Relaxed structures: SnSi11

One point defect at a time was put into SnSi11: Si vacancy (site 2 of 7); Si vacancy (site 7 of 7); H interstitial. The perfect cell has 24 atoms. Its lattice was held, and the atoms relaxed.

A neutral Si vacancy (site 2 of 7) in SnSi11 (R3), 24-atom cell, relaxed in LDA:
23
Lattice="-6.6869 0 0 -3.3434 -5.791 0 3.3434 -1.9303 12.7765" pbc="T T T"
Sn -3.287 -5.51 0.25
Si -6.467 -3.662 0.277
Si -3.246 -1.784 0.403
Si -6.61 -3.808 2.72
Si -3.322 -1.916 2.78
Si -3.357 -5.724 2.857
Si -7.773 -5.756 3.52
Si -1.094 -1.917 3.592
Si -4.451 -3.815 3.672
Si -7.918 -6.016 5.878
Si -1.227 -1.956 6.003
Si -4.429 -3.949 6.059
Si -3.38 -5.903 6.792
Si -3.408 -2.011 6.847
Sn -0.134 -4.054 7.07
Si -3.265 -5.988 9.154
Si -3.542 -1.967 9.22
Si -0.222 -4.185 9.737
Si -4.484 -4.047 9.965
Si -1.205 -1.997 10.003
Si -1.009 -5.331 11.911
Si -4.186 -7.538 12.321
Si -4.42 -3.826 12.303

A neutral Si vacancy (site 7 of 7) in SnSi11 (R3), 24-atom cell, relaxed in LDA:
23
Lattice="-6.6869 0 0 -3.3434 -5.791 0 3.3434 -1.9303 12.7765" pbc="T T T"
Si -3.343 -1.93 0.317
Sn -3.343 -5.791 0.358
Si -6.687 -3.861 0.756
Si -3.343 -1.93 2.675
Si -3.343 -5.791 2.892
Si -7.779 -5.827 3.557
Si -4.438 -3.823 3.557
Si -1.157 -1.931 3.557
Si -7.856 -5.946 5.885
Si -4.297 -3.83 5.885
Si -1.221 -1.806 5.885
Si -3.343 -5.791 6.712
Sn 0 -3.861 6.786
Si -3.343 -1.93 6.839
Si -3.343 -5.791 9.091
Si -3.343 -1.93 9.244
Si 0 -3.861 9.339
Si -1.167 -5.789 10.006
Si -4.433 -3.907 10.006
Si -1.087 -1.885 10.006
Si -4.255 -7.62 12.375
Si -1.304 -5.666 12.375
Si -4.471 -4.088 12.375

A neutral H interstitial in SnSi11 (R3), 24-atom cell, relaxed in LDA:
25
Lattice="-6.6869 0 0 -3.3434 -5.791 0 3.3434 -1.9303 12.7765" pbc="T T T"
Si -3.33 -1.836 0.349
Sn -3.255 -5.734 0.393
Si -6.499 -3.526 0.631
H -5.724 -2.262 1.386
Si -3.419 -1.988 2.702
Si -3.395 -5.859 2.916
Si -6.747 -3.939 2.924
Si -7.85 -5.903 3.615
Si -4.479 -3.891 3.597
Si -1.215 -1.982 3.585
Si -4.3 -3.846 5.94
Si -1.23 -1.811 5.927
Si -7.871 -5.96 5.96
Si -3.357 -5.804 6.757
Sn -0.008 -3.863 6.778
Si -3.343 -1.945 6.862
Si -3.35 -5.802 9.117
Si -3.323 -1.935 9.235
Si 0.001 -3.846 9.309
Si -1.143 -5.79 9.958
Si -4.441 -3.892 9.975
Si -1.082 -1.894 10.041
Si -1.13 -5.614 12.284
Si -4.507 -3.918 12.311
Si -4.188 -7.515 12.385
